Relaxed structures: GeSb2Te4

In GeSb2Te4, one Sb atom in 8 (site 2 of 2) was replaced by Ag or In. All runs used one cell of 28 atoms, in which the atoms and the lattice relaxed.

Ag substituting for Sb (site 2 of 2) in GeSb2Te4 (R3m), 1 in 8, relaxed in r2SCAN+rVV10:
{"group": "R3m", "cell": {"a": 8.363, "c": 42.378}, "sites": [["Ag", "3a", 0, 0, 0.5163], ["Ge", "3a", 0, 0, 0.9973], ["Ge", "9b", 0.1671, 0.3342, 0.3286], ["Sb", "3a", 0, 0, 0.7588], ["Sb", "9b", 0.1669, 0.3339, 0.0867], ["Sb", "9b", 0.169, 0.3381, 0.8499], ["Te", "3a", 0, 0, 0.1334], ["Te", "3a", 0, 0, 0.3774], ["Te", "3a", 0, 0, 0.6281], ["Te", "3a", 0, 0, 0.8901], ["Te", "9b", 0.0017, 0.5008, 0.6289], ["Te", "9b", 0.0042, 0.5021, 0.3783], ["Te", "9b", 0.0104, 0.5052, 0.1333], ["Te", "9b", 0.1681, 0.3362, 0.2204]]}

Ag substituting for Sb (site 2 of 2) in GeSb2Te4 (R3m), 1 in 8, relaxed in rVV10:
{"group": "R3m", "cell": {"a": 8.566, "c": 42.849}, "sites": [["Ag", "3a", 0, 0, 0.5179], ["Ge", "3a", 0, 0, 0.9949], ["Ge", "9b", 0.1676, 0.3352, 0.327], ["Sb", "3a", 0, 0, 0.7592], ["Sb", "9b", 0.1669, 0.3338, 0.0871], ["Sb", "9b", 0.1689, 0.3378, 0.8505], ["Te", "3a", 0, 0, 0.1339], ["Te", "3a", 0, 0, 0.3781], ["Te", "3a", 0, 0, 0.6261], ["Te", "3a", 0, 0, 0.8906], ["Te", "9b", 0.0006, 0.5003, 0.627], ["Te", "9b", 0.0044, 0.5022, 0.3789], ["Te", "9b", 0.011, 0.5055, 0.1342], ["Te", "9b", 0.1682, 0.3364, 0.2216]]}

In substituting for Sb (site 2 of 2) in GeSb2Te4 (R3m), 1 in 8, relaxed in r2SCAN+rVV10:
{"group": "R3m", "cell": {"a": 8.416, "c": 42.801}, "sites": [["Ge", "3a", 0, 0, 0.5042], ["Ge", "9b", 0.1669, 0.3338, 0.8375], ["In", "3a", 0, 0, 0.9864], ["Sb", "3a", 0, 0, 0.7465], ["Sb", "9b", 0.0007, 0.5004, 0.7457], ["Sb", "9b", 0.0012, 0.5006, 0.9849], ["Te", "3a", 0, 0, 0.1205], ["Te", "3a", 0, 0, 0.3664], ["Te", "3a", 0, 0, 0.6114], ["Te", "3a", 0, 0, 0.8703], ["Te", "9b", 0.0008, 0.5004, 0.1205], ["Te", "9b", 0.0015, 0.5007, 0.6131], ["Te", "9b", 0.1668, 0.3335, 0.2039], ["Te", "9b", 0.1688, 0.3376, 0.6993]]}

In substituting for Sb (site 2 of 2) in GeSb2Te4 (R3m), 1 in 8, relaxed in rVV10:
{"group": "R3m", "cell": {"a": 8.61, "c": 43.161}, "sites": [["Ge", "3a", 0, 0, 0.4946], ["Ge", "9b", 0.1667, 0.3334, 0.8274], ["In", "3a", 0, 0, 0.0167], ["Sb", "3a", 0, 0, 0.255], ["Sb", "9b", 0.1668, 0.3336, 0.5876], ["Sb", "9b", 0.1673, 0.3346, 0.3493], ["Te", "3a", 0, 0, 0.1273], ["Te", "3a", 0, 0, 0.3896], ["Te", "3a", 0, 0, 0.6338], ["Te", "3a", 0, 0, 0.8794], ["Te", "9b", 0.0002, 0.5001, 0.8797], ["Te", "9b", 0.0012, 0.5006, 0.1274], ["Te", "9b", 0.0034, 0.5017, 0.3887], ["Te", "9b", 0.005, 0.5025, 0.6344]]}
